Crystal record: AlGaNb2O8 (P-1)

This crystal was modelled from ScNbO4 (P2/c) by making a 2 + 2 superlattice of Sc and Ga (001) planes, then replacing Sc by Al.

Method
Structure relaxed by r2SCAN in the program VASP. Also run on that structure: the hybrid HSE06 (VASP). Relaxed separately: PBEsol (VASP).

Computing times, on virtual CPUs of a shared Intel Xeon server
Method | k-points | One run
r2SCAN (VASP) | 4×4×2 | 2.6 min on 6 CPUs
PBEsol (VASP) | 4×4×2 | 2.3 min on 4 CPUs
CAM-B3LYP (VASP) | 2×2×1 | 2.7 min on 8 CPUs
HSE06 (VASP) | 2×2×1 | 3 min on 8 CPUs
HSE06+BSE (VASP) | 5×4×2 | 21 min on 16 CPUs
One run is the wall time to compute the 24-atom cell from scratch, at fixed geometry with those k-points, plus any analysis of its bands, orbitals and charges, which differs between methods. The time of a method with +BSE in its name includes its semilocal bands and screening, but not the run whose gap it borrows.

Structure
Triclinic, P-1 (No. 2), with a = 4.576 Å, b = 5.517 Å, c = 9.829 Å, α = 89.9°, β = 88.7°, γ = 90.0°
O 2i (0.221, 0.112, 0.036), 2i (0.231, 0.112, 0.539), 2i (0.774, 0.105, 0.208), 2i (0.225, 0.882, 0.282), 2i (0.276, 0.383, 0.289), 2i (0.263, 0.384, 0.794), 2i (0.271, 0.613, 0.540), 2i (0.267, 0.619, 0.043)
Ga 2i (0.001, 0.836, 0.626)
Al 2i (0.000, 0.159, 0.876)
Nb 2i (0.498, 0.316, 0.628), 2i (0.501, 0.311, 0.122)

Properties
Property | r2SCAN | HSE06 | PBEsol
Band gap (eV) | 3.62 | 4.71 | 3.15
Formation energy (eV/atom) | −2.874 | n/a | −2.686
Volume per atom (Å³) | 10.34 | n/a | 10.31
Harmonic-mean electron mass (m_e) | 1.282 | n/a | 1.208

In r2SCAN the gap is indirect; the valence edge is mainly O p; the conduction edge is mainly Nb d. CAM-B3LYP typically makes a semiconductor's gap 2.5 eV too wide. The hybrid CAM-B3LYP in the program VASP disagrees on the band gap, giving 7.96 eV. Excitons were added by the Bethe-Salpeter equation (HSE06+BSE, in VASP), on PBEsol bands moved rigidly to the gap of HSE06. In tests, such excitons' binding energies lay up to 35% above those of published calculations. The ions are held still. In a polar crystal their screening weakens the real binding, at times severalfold if it is well under 1 eV. The equation's k-mesh and limited bands can put its refractive index 5% off, or 10% near the absorption edge. HSE06's gap is often 1 to 3 eV too narrow in a wide-gap crystal, and about 1 eV in a thin film, which puts the excitons too low by as much, and an index up to 15% too high. In HSE06+BSE, the lowest direct exciton's binding energy is 0.58 eV and the mean refractive index at 589 nm is 2.32. The binding energy counts from the smallest direct gap, and that exciton is dark or weak.

Stability
At 0 K, the machine-learned potential MACE-MPA-0 finds no imaginary vibration in a supercell of 48 atoms.